Relaxed structures: Al4C3

In Al4C3, every Al atom was replaced by B, Ti or Au. Each began in the structure of Al4C3, and the atoms and the lattice relaxed within its symmetry.

B4C3 (R-3m), relaxed in PBE (Quantum ESPRESSO):
{"group": "R-3m", "cell": {"a": 2.71, "c": 20.943}, "sites": [["B", "6c", 0, 0, 0.1299], ["B", "6c", 0, 0, 0.2963], ["C", "3a", 0, 0, 0], ["C", "6c", 0, 0, 0.2204]]}

Ti4C3 (R-3m), relaxed in PBE (Quantum ESPRESSO):
{"group": "R-3m", "cell": {"a": 3.544, "c": 24.528}, "sites": [["C", "3a", 0, 0, 0], ["C", "6c", 0, 0, 0.212], ["Ti", "6c", 0, 0, 0.1253], ["Ti", "6c", 0, 0, 0.2963]]}

Ti4C3 (R-3m), held on the lattice of Al4C3, relaxed in PBE (Quantum ESPRESSO):
{"group": "R-3m", "cell": {"a": 3.354, "c": 25.133}, "sites": [["C", "3a", 0, 0, 0], ["C", "6c", 0, 0, 0.2124], ["Ti", "6c", 0, 0, 0.1265], ["Ti", "6c", 0, 0, 0.2949]]}
